Relaxed structures: B3GaP4

In B3GaP4, every P atom was replaced by N, As or Sb. Each began in the structure of B3GaP4, and the atoms and the lattice relaxed within its symmetry.

B3GaP4 (P3m1), relaxed in LDA (VASP):
{"group": "P3m1", "cell": {"a": 3.297, "c": 11.179}, "sites": [["B", "1b", "1/3", "2/3", 0.5008], ["B", "1c", "2/3", "1/3", 0.2675], ["B", "1c", "2/3", "1/3", 0.7335], ["Ga", "1b", "1/3", "2/3", 0.0065], ["P", "1b", "1/3", "2/3", 0.2123], ["P", "1b", "1/3", "2/3", 0.6772], ["P", "1c", "2/3", "1/3", 0.4444], ["P", "1c", "2/3", "1/3", 0.9078]]}

B3GaN4 (P3m1), relaxed in PBEsol (our DFT code):
{"group": "P3m1", "cell": {"a": 2.699, "c": 9.055}, "sites": [["B", "1b", "1/3", "2/3", 0.504], ["B", "1c", "2/3", "1/3", 0.273], ["B", "1c", "2/3", "1/3", 0.7342], ["Ga", "1b", "1/3", "2/3", 0.0024], ["N", "1b", "1/3", "2/3", 0.2161], ["N", "1b", "1/3", "2/3", 0.675], ["N", "1c", "2/3", "1/3", 0.4448], ["N", "1c", "2/3", "1/3", 0.9006]]}

B3GaN4 (P3m1), relaxed in LDA (VASP):
{"group": "P3m1", "cell": {"a": 2.682, "c": 9.0}, "sites": [["B", "1b", "1/3", "2/3", 0.504], ["B", "1c", "2/3", "1/3", 0.2728], ["B", "1c", "2/3", "1/3", 0.7343], ["Ga", "1b", "1/3", "2/3", 0.0025], ["N", "1b", "1/3", "2/3", 0.2159], ["N", "1b", "1/3", "2/3", 0.6751], ["N", "1c", "2/3", "1/3", 0.4447], ["N", "1c", "2/3", "1/3", 0.9009]]}

B3GaAs4 (P3m1), relaxed in r2SCAN (our DFT code):
{"group": "P3m1", "cell": {"a": 3.509, "c": 11.808}, "sites": [["As", "1b", "1/3", "2/3", 0.2088], ["As", "1b", "1/3", "2/3", 0.6789], ["As", "1c", "2/3", "1/3", 0.4438], ["As", "1c", "2/3", "1/3", 0.9115], ["B", "1b", "1/3", "2/3", 0.5015], ["B", "1c", "2/3", "1/3", 0.266], ["B", "1c", "2/3", "1/3", 0.736], ["Ga", "1b", "1/3", "2/3", 0.0036]]}

B3GaAs4 (P3m1), relaxed in LDA (VASP):
{"group": "P3m1", "cell": {"a": 3.472, "c": 11.717}, "sites": [["As", "1b", "1/3", "2/3", 0.2102], ["As", "1b", "1/3", "2/3", 0.6782], ["As", "1c", "2/3", "1/3", 0.444], ["As", "1c", "2/3", "1/3", 0.9104], ["B", "1b", "1/3", "2/3", 0.5008], ["B", "1c", "2/3", "1/3", 0.2663], ["B", "1c", "2/3", "1/3", 0.7348], ["Ga", "1b", "1/3", "2/3", 0.0054]]}

B3GaSb4 (P3m1), relaxed in r2SCAN (our DFT code):
{"group": "P3m1", "cell": {"a": 3.829, "c": 12.875}, "sites": [["B", "1b", "1/3", "2/3", 0.5006], ["B", "1c", "2/3", "1/3", 0.265], ["B", "1c", "2/3", "1/3", 0.7356], ["Ga", "1b", "1/3", "2/3", 0.0049], ["Sb", "1b", "1/3", "2/3", 0.2082], ["Sb", "1b", "1/3", "2/3", 0.6789], ["Sb", "1c", "2/3", "1/3", 0.4436], ["Sb", "1c", "2/3", "1/3", 0.9131]]}

B3GaSb4 (P3m1), relaxed in PBEsol (our DFT code):
{"group": "P3m1", "cell": {"a": 3.8, "c": 12.826}, "sites": [["B", "1b", "1/3", "2/3", 0.5001], ["B", "1c", "2/3", "1/3", 0.2658], ["B", "1c", "2/3", "1/3", 0.7343], ["Ga", "1b", "1/3", "2/3", 0.0066], ["Sb", "1b", "1/3", "2/3", 0.2099], ["Sb", "1b", "1/3", "2/3", 0.678], ["Sb", "1c", "2/3", "1/3", 0.444], ["Sb", "1c", "2/3", "1/3", 0.9113]]}

B3GaSb4 (P3m1), relaxed in LDA (VASP):
{"group": "P3m1", "cell": {"a": 3.784, "c": 12.757}, "sites": [["B", "1b", "1/3", "2/3", 0.5001], ["B", "1c", "2/3", "1/3", 0.2653], ["B", "1c", "2/3", "1/3", 0.7347], ["Ga", "1b", "1/3", "2/3", 0.0065], ["Sb", "1b", "1/3", "2/3", 0.2093], ["Sb", "1b", "1/3", "2/3", 0.6782], ["Sb", "1c", "2/3", "1/3", 0.4439], ["Sb", "1c", "2/3", "1/3", 0.9121]]}

B3GaAs4 (P3m1), held on the lattice of B3GaP4, relaxed in r2SCAN (our DFT code):
{"group": "P3m1", "cell": {"a": 3.337, "c": 11.277}, "sites": [["As", "1b", "1/3", "2/3", 0.2108], ["As", "1b", "1/3", "2/3", 0.6778], ["As", "1c", "2/3", "1/3", 0.444], ["As", "1c", "2/3", "1/3", 0.9091], ["B", "1b", "1/3", "2/3", 0.5002], ["B", "1c", "2/3", "1/3", 0.266], ["B", "1c", "2/3", "1/3", 0.7339], ["Ga", "1b", "1/3", "2/3", 0.0082]]}

B3GaAs4 (P3m1), held on the lattice of B3GaP4, relaxed in PBEsol (our DFT code):
{"group": "P3m1", "cell": {"a": 3.314, "c": 11.242}, "sites": [["As", "1b", "1/3", "2/3", 0.2123], ["As", "1b", "1/3", "2/3", 0.677], ["As", "1c", "2/3", "1/3", 0.4443], ["As", "1c", "2/3", "1/3", 0.9075], ["B", "1b", "1/3", "2/3", 0.4998], ["B", "1c", "2/3", "1/3", 0.2666], ["B", "1c", "2/3", "1/3", 0.7326], ["Ga", "1b", "1/3", "2/3", 0.0099]]}

B3GaAs4 (P3m1), held on the lattice of B3GaP4, relaxed in LDA (VASP):
{"group": "P3m1", "cell": {"a": 3.297, "c": 11.179}, "sites": [["As", "1b", "1/3", "2/3", 0.2118], ["As", "1b", "1/3", "2/3", 0.6772], ["As", "1c", "2/3", "1/3", 0.4441], ["As", "1c", "2/3", "1/3", 0.9081], ["B", "1b", "1/3", "2/3", 0.4998], ["B", "1c", "2/3", "1/3", 0.2662], ["B", "1c", "2/3", "1/3", 0.733], ["Ga", "1b", "1/3", "2/3", 0.0098]]}
